Relaxed structures: Sr2ZrO4

In Sr2ZrO4, one O atom in 16 (5-fold site) was replaced by P, S or As. All runs used one cell of 28 atoms, in which the atoms and the lattice relaxed.

Sr2ZrO4 (Pbam), relaxed in HSE06:
{"group": "Pbam", "cell": {"a": 6.036, "b": 10.262, "c": 3.37}, "sites": [["O", "4g", 0.2142, 0.0452, 0], ["O", "4h", 0.1318, 0.8146, 0.5], ["Sr", "4g", 0.0668, 0.3204, 0], ["Zr", "2b", 0, 0, 0.5]]}

Sr2ZrO4 (Pbam), relaxed in HISS:
{"group": "Pbam", "cell": {"a": 6.021, "b": 10.232, "c": 3.363}, "sites": [["O", "4g", 0.2138, 0.0454, 0], ["O", "4h", 0.1323, 0.8148, 0.5], ["Sr", "4g", 0.0659, 0.3203, 0], ["Zr", "2b", 0, 0, 0.5]]}

P substituting for O (5-fold site) in Sr2ZrO4 (Pbam), 1 in 16, spin-polarized, relaxed in HSE06:
28
Lattice="0 0 6.746 6.0693 -0.0815 3.373 -0.1445 10.8725 0" pbc="T T T"
O 2.147 3.428 1.687
Zr 2.921 5.32 1.687
P 0.713 8.857 1.687
Sr 3.334 1.938 3.339
O 4.267 4.829 3.332
Sr 5.636 6.934 3.285
O 1.103 0.799 3.366
Sr 0.337 3.419 3.409
O 1.669 5.73 3.417
O 4.522 10.56 3.375
Sr 2.86 8.801 3.479
Zr 5.958 0.29 5.06
O 5.11 2.114 5.06
O 2.202 3.373 5.06
Zr 2.995 5.252 5.06
O 3.842 7.16 5.06
O 0.782 9.07 5.06
Sr 2.86 8.801 6.64
Sr 0.337 3.419 6.71
O 1.669 5.73 6.702
O 4.522 10.56 6.744
O 1.103 0.799 6.753
Sr 3.334 1.938 6.78
O 4.267 4.829 6.787
Sr 5.636 6.934 6.834
Zr 6.033 0.025 8.433
O 5.181 1.961 8.433
O 3.82 7.247 8.433

P substituting for O (5-fold site) in Sr2ZrO4 (Pbam), 1 in 16, spin-polarized, relaxed in PBEsol:
28
Lattice="0 0 6.7237 6.0371 -0.0583 3.3618 -0.104 10.7449 0" pbc="T T T"
O 2.143 3.38 1.681
Zr 2.899 5.289 1.681
P 0.728 8.714 1.681
Sr 3.344 1.935 3.329
O 4.26 4.784 3.317
Sr 5.612 6.887 3.262
O 1.145 0.754 3.359
Sr 0.356 3.393 3.398
O 1.659 5.668 3.411
O 4.548 10.456 3.361
Sr 2.849 8.744 3.47
Zr 5.966 0.296 5.043
O 5.109 2.124 5.043
O 2.203 3.322 5.043
Zr 3 5.207 5.043
O 3.838 7.118 5.043
O 0.79 8.905 5.043
Sr 2.849 8.744 6.616
O 1.145 0.754 6.727
Sr 0.356 3.393 6.687
O 1.659 5.668 6.674
O 4.548 10.456 6.725
Sr 3.344 1.935 6.756
O 4.26 4.784 6.769
Sr 5.612 6.887 6.824
Zr 6.001 0.03 8.405
O 5.182 1.968 8.405
O 3.795 7.211 8.405

P substituting for O (5-fold site) in Sr2ZrO4 (Pbam), 1 in 16, spin-polarized, relaxed in r2SCAN:
28
Lattice="0 0 6.7651 6.0847 -0.0744 3.3826 -0.1325 10.8423 0" pbc="T T T"
O 2.151 3.415 1.691
Zr 2.926 5.317 1.691
P 0.724 8.822 1.691
Sr 3.351 1.939 3.349
O 4.285 4.813 3.338
Sr 5.656 6.935 3.284
O 1.122 0.783 3.379
Sr 0.343 3.42 3.42
O 1.677 5.723 3.43
O 4.548 10.535 3.384
Sr 2.865 8.789 3.493
Zr 5.989 0.29 5.074
O 5.133 2.122 5.074
O 2.212 3.358 5.074
Zr 3.015 5.242 5.074
O 3.864 7.153 5.074
O 0.771 9.006 5.074
Sr 0.343 3.42 6.728
O 1.677 5.723 6.718
Sr 2.865 8.789 6.655
O 1.122 0.783 6.768
Sr 3.351 1.939 6.799
O 4.285 4.813 6.81
O 4.548 10.535 6.764
Sr 5.656 6.935 6.864
Zr 6.043 0.024 8.456
O 5.204 1.964 8.456
O 3.823 7.247 8.456

P substituting for O (5-fold site) in Sr2ZrO4 (Pbam), 1 in 16, spin-polarized, relaxed in HISS:
28
Lattice="0 0 6.7323 6.059 -0.0823 3.3661 -0.1464 10.825 0" pbc="T T T"
O 2.136 3.415 1.683
Zr 2.916 5.298 1.683
P 0.724 8.818 1.683
Sr 3.321 1.93 3.332
O 4.259 4.807 3.323
Sr 5.634 6.913 3.272
O 1.095 0.796 3.364
Sr 0.33 3.406 3.403
O 1.673 5.713 3.412
O 4.516 10.509 3.376
Sr 2.855 8.755 3.477
Zr 5.938 0.282 5.049
O 5.099 2.104 5.049
O 2.195 3.36 5.049
Zr 2.996 5.229 5.049
O 3.846 7.127 5.049
O 0.766 9.014 5.049
Sr 2.855 8.755 6.622
O 1.095 0.796 6.735
Sr 0.33 3.406 6.695
O 1.673 5.713 6.686
O 4.516 10.509 6.722
Sr 3.321 1.93 6.766
O 4.259 4.807 6.775
Sr 5.634 6.913 6.827
Zr 6.023 0.024 8.415
O 5.165 1.946 8.415
O 3.81 7.217 8.415

S substituting for O (5-fold site) in Sr2ZrO4 (Pbam), 1 in 16, relaxed in HSE06:
28
Lattice="0 0 6.7851 6.0586 -0.0239 3.3925 -0.0412 10.6388 0" pbc="T T T"
O 2.182 3.365 1.696
Zr 2.946 5.273 1.696
S 0.802 8.547 1.696
Sr 5.637 6.941 3.279
O 1.216 0.646 3.378
Sr 3.399 1.941 3.365
Sr 0.391 3.372 3.425
O 4.288 4.781 3.35
O 1.693 5.657 3.441
O 4.667 10.334 3.402
Sr 2.805 8.733 3.504
Zr 6.019 0.242 5.089
O 5.204 2.069 5.089
O 2.247 3.321 5.089
Zr 3.018 5.223 5.089
O 3.861 7.127 5.089
O 0.795 8.787 5.089
O 1.693 5.657 6.736
Sr 2.805 8.733 6.673
O 1.216 0.646 6.799
Sr 3.399 1.941 6.813
Sr 0.391 3.372 6.752
O 4.288 4.781 6.828
O 4.667 10.334 6.776
Sr 5.637 6.941 6.898
Zr 6.041 0.024 8.481
O 5.245 1.965 8.481
O 3.793 7.194 8.481

S substituting for O (5-fold site) in Sr2ZrO4 (Pbam), 1 in 16, relaxed in PBEsol:
28
Lattice="0 0 6.7665 6.0314 -0.0067 3.3833 -0.0114 10.5149 0" pbc="T T T"
O 2.174 3.316 1.692
Zr 2.924 5.236 1.692
S 0.825 8.415 1.692
O 4.278 4.732 3.339
Sr 5.613 6.888 3.262
O 1.25 0.608 3.373
Sr 3.403 1.933 3.357
Sr 0.402 3.343 3.416
O 1.682 5.6 3.434
O 4.688 10.222 3.393
Sr 2.797 8.668 3.498
Zr 6.016 0.242 5.075
O 5.195 2.075 5.075
O 2.242 3.27 5.075
Zr 3.019 5.176 5.075
O 3.864 7.08 5.075
O 0.807 8.641 5.075
Sr 0.402 3.343 6.734
O 1.682 5.6 6.716
Sr 2.797 8.668 6.651
O 1.25 0.608 6.777
Sr 3.403 1.933 6.793
O 4.278 4.732 6.811
O 4.688 10.222 6.757
Sr 5.613 6.888 6.887
Zr 6.017 0.028 8.458
O 5.237 1.97 8.458
O 3.775 7.154 8.458

S substituting for O (5-fold site) in Sr2ZrO4 (Pbam), 1 in 16, relaxed in r2SCAN:
28
Lattice="0 0 6.8079 6.0765 -0.0144 3.4039 -0.0248 10.6097 0" pbc="T T T"
O 2.188 3.354 1.702
Zr 2.952 5.271 1.702
S 0.821 8.508 1.702
Sr 5.656 6.941 3.282
O 1.24 0.631 3.393
Sr 3.419 1.945 3.377
Sr 0.397 3.369 3.438
O 4.306 4.766 3.358
O 4.705 10.307 3.413
O 1.7 5.651 3.456
Sr 2.817 8.728 3.521
Zr 6.051 0.242 5.106
O 5.229 2.076 5.106
O 2.258 3.308 5.106
Zr 3.035 5.216 5.106
O 3.885 7.124 5.106
O 0.8 8.737 5.106
Sr 2.817 8.728 6.691
O 1.24 0.631 6.819
Sr 3.419 1.945 6.835
Sr 0.397 3.369 6.774
O 1.7 5.651 6.756
O 4.705 10.307 6.798
O 4.306 4.766 6.853
Sr 5.656 6.941 6.929
Zr 6.059 0.026 8.51
O 5.269 1.972 8.51
O 3.8 7.197 8.51

S substituting for O (5-fold site) in Sr2ZrO4 (Pbam), 1 in 16, relaxed in HISS:
28
Lattice="0 0 6.7694 6.0457 -0.0231 3.3847 -0.0398 10.6008 0" pbc="T T T"
O 2.172 3.356 1.692
Zr 2.939 5.256 1.692
S 0.809 8.518 1.692
O 4.277 4.763 3.342
Sr 5.632 6.923 3.267
O 1.212 0.643 3.377
Sr 3.387 1.936 3.358
Sr 0.384 3.361 3.418
O 1.694 5.641 3.434
O 4.663 10.295 3.399
Sr 2.804 8.7 3.5
Zr 6.001 0.237 5.077
O 5.192 2.06 5.077
O 2.24 3.312 5.077
Zr 3.016 5.204 5.077
O 3.861 7.1 5.077
O 0.79 8.747 5.077
Sr 0.384 3.361 6.736
O 1.694 5.641 6.72
Sr 2.804 8.7 6.654
O 1.212 0.643 6.778
Sr 3.387 1.936 6.796
O 4.277 4.763 6.813
O 4.663 10.295 6.755
Sr 5.632 6.923 6.887
Zr 6.031 0.027 8.462
O 5.23 1.954 8.462
O 3.784 7.17 8.462

As substituting for O (5-fold site) in Sr2ZrO4 (Pbam), 1 in 16, spin-polarized, relaxed in HSE06:
28
Lattice="0 0 6.7485 6.0423 -0.0633 3.3742 -0.1079 11.118 0" pbc="T T T"
O 2.16 3.522 1.687
Zr 2.898 5.415 1.687
As 0.675 9.048 1.687
O 1.099 0.899 3.328
Sr 3.325 1.998 3.332
O 4.247 4.927 3.347
Sr 5.593 6.977 3.318
O 4.55 10.87 3.338
Sr 0.338 3.475 3.406
O 1.643 5.795 3.406
Sr 2.949 9.046 3.481
Zr 5.951 0.381 5.061
O 5.067 2.179 5.061
O 2.192 3.457 5.061
Zr 2.964 5.34 5.061
O 3.796 7.268 5.061
O 0.985 9.491 5.061
Sr 2.949 9.046 6.641
Sr 0.338 3.475 6.717
O 1.643 5.795 6.716
O 1.099 0.899 6.795
Sr 3.325 1.998 6.791
O 4.247 4.927 6.776
Sr 5.593 6.977 6.804
O 4.55 10.87 6.784
Zr 6.026 0.099 8.436
O 5.178 2.055 8.436
O 3.854 7.355 8.436

As substituting for O (5-fold site) in Sr2ZrO4 (Pbam), 1 in 16, spin-polarized, relaxed in PBEsol:
28
Lattice="0 0 6.7197 6.0344 -0.0884 3.3599 -0.1564 10.9105 0" pbc="T T T"
O 2.122 3.427 1.68
Zr 2.882 5.324 1.68
As 0.683 8.895 1.68
O 1.079 0.854 3.35
Sr 3.302 1.943 3.321
O 4.242 4.82 3.317
Sr 5.601 6.891 3.268
Sr 0.326 3.43 3.399
O 1.643 5.715 3.406
O 4.464 10.632 3.355
Sr 2.889 8.819 3.475
Zr 5.911 0.334 5.04
O 5.051 2.152 5.04
O 2.177 3.361 5.04
Zr 2.982 5.235 5.04
O 3.829 7.147 5.04
O 0.816 9.143 5.04
Sr 2.889 8.819 6.605
O 1.079 0.854 6.73
Sr 0.326 3.43 6.681
O 1.643 5.715 6.674
O 4.464 10.632 6.725
Sr 3.302 1.943 6.759
O 4.242 4.82 6.763
Sr 5.601 6.891 6.811
Zr 5.994 0.047 8.4
O 5.14 1.983 8.4
O 3.805 7.255 8.4

As substituting for O (5-fold site) in Sr2ZrO4 (Pbam), 1 in 16, spin-polarized, relaxed in r2SCAN:
28
Lattice="0 0 6.7628 6.083 -0.0991 3.3814 -0.176 10.9842 0" pbc="T T T"
O 2.132 3.456 1.691
Zr 2.91 5.348 1.691
As 0.69 8.973 1.691
Sr 3.316 1.948 3.342
O 4.268 4.844 3.337
Sr 5.646 6.938 3.287
O 1.069 0.865 3.374
Sr 0.318 3.452 3.421
O 1.662 5.762 3.428
O 4.479 10.689 3.382
Sr 2.903 8.858 3.499
Zr 5.943 0.325 5.072
O 5.086 2.148 5.072
O 2.19 3.392 5.072
Zr 2.999 5.268 5.072
O 3.857 7.179 5.072
O 0.788 9.205 5.072
Sr 2.903 8.858 6.645
Sr 0.318 3.452 6.723
O 1.662 5.762 6.716
O 1.069 0.865 6.77
Sr 3.316 1.948 6.802
O 4.268 4.844 6.807
O 4.479 10.689 6.762
Sr 5.646 6.938 6.857
Zr 6.039 0.039 8.454
O 5.169 1.978 8.454
O 3.829 7.288 8.454

As substituting for O (5-fold site) in Sr2ZrO4 (Pbam), 1 in 16, spin-polarized, relaxed in HISS:
28
Lattice="0 0 6.7299 6.0435 -0.0838 3.3649 -0.1469 11.0009 0" pbc="T T T"
O 2.135 3.477 1.682
Zr 2.893 5.36 1.682
As 0.691 8.969 1.682
O 1.073 0.873 3.345
Sr 3.301 1.964 3.324
O 4.242 4.87 3.33
Sr 5.61 6.934 3.284
Sr 0.321 3.446 3.402
O 1.652 5.757 3.403
O 4.498 10.724 3.359
Sr 2.915 8.902 3.481
Zr 5.914 0.342 5.047
O 5.06 2.148 5.047
O 2.182 3.416 5.047
Zr 2.978 5.281 5.047
O 3.817 7.19 5.047
O 0.858 9.286 5.047
Sr 2.915 8.902 6.613
O 1.073 0.873 6.75
Sr 0.321 3.446 6.693
O 1.652 5.757 6.692
O 4.498 10.724 6.736
Sr 3.301 1.964 6.771
O 4.242 4.87 6.765
Sr 5.61 6.934 6.811
Zr 6.018 0.064 8.412
O 5.15 1.995 8.412
O 3.826 7.285 8.412
